Relaxed structures: Zn5S4Se

In Zn5S4Se, every Zn atom was replaced by Be, Mg, Cd or Hg. Each began in the structure of Zn5S4Se, and the atoms and the lattice relaxed within its symmetry.

Zn5S4Se (I-4m2), relaxed in PBEsol (VASP):
{"group": "I-4m2", "cell": {"a": 3.83, "c": 27.047}, "sites": [["S", "4f", 0, 0.5, 0.0489], ["S", "4f", 0, 0.5, 0.6467], ["Se", "2c", 0, 0.5, 0.25], ["Zn", "2b", 0, 0, 0.5], ["Zn", "4e", 0, 0, 0.0977], ["Zn", "4e", 0, 0, 0.3045]]}

Cd5S4Se (I-4m2), relaxed in PBEsol (VASP):
{"group": "I-4m2", "cell": {"a": 4.163, "c": 29.381}, "sites": [["Cd", "2b", 0, 0, 0.5], ["Cd", "4e", 0, 0, 0.0979], ["Cd", "4e", 0, 0, 0.3041], ["S", "4f", 0, 0.5, 0.0489], ["S", "4f", 0, 0.5, 0.6469], ["Se", "2c", 0, 0.5, 0.25]]}
